Ta3W2Si3 (Imm2)

Ta3W2Si3 was derived from Ta3W2Mo3 (Cm; itself made from Ta by substitution) by replacing Mo by Si.

Structure relaxed by r2SCAN in the program VASP. Relaxed separately: PBEsol (VASP) and the machine-learned potential PET-OMat-S.

Computing times, on virtual CPUs of a shared Intel Xeon server
Method | k-points | One run
r2SCAN (VASP) | 14×14×14 | 3.4 min on 12 CPUs
PBEsol (VASP) | 14×14×14 | 3 min on 6 CPUs
PET-OMat-S | n/a | under 1 s on 1 CPU
One run is the wall time to compute the 8-atom cell from scratch, at fixed geometry with those k-points, plus any analysis of its bands, orbitals and charges, which differs between methods.

A machine-learned potential finds that this structure, once disturbed, distorts and gains at least 75 meV per atom. The density of states is a broadened average over interpolated bands, and can be 20% or more from the value at the Fermi level itself.

The crystal is orthorhombic (Imm2). Its primitive cell in POSCAR format:
Ta3W2Si3
1.0
-3.2759 0 0
0 0 -4.1283
1.6379 -9.3832 -2.0642
Si Ta W
3 3 2
Direct
0.9796 0.0204 0.9593
0.2639 0.7361 0.5277
0.6163 0.8837 0.2326
0.369 0.131 0.738
0.5098 0.4902 0.0195
0.8799 0.6201 0.7598
0.7477 0.2523 0.4954
0.1338 0.3662 0.2676

At 0 K, PET-OMat-S finds it unstable against strain.

Formation energy (eV/atom): r2SCAN gives −0.029, PBEsol gives −0.102, PET-OMat-S gives −0.029
Volume per atom (Å³): r2SCAN gives 15.86, PBEsol gives 15.61, PET-OMat-S gives 16.08
Density of states at E_F (states/eV per atom): r2SCAN gives 0.39, PBEsol gives 0.41

It has no band gap in r2SCAN, and the states at the Fermi level are mainly W d and Ta d.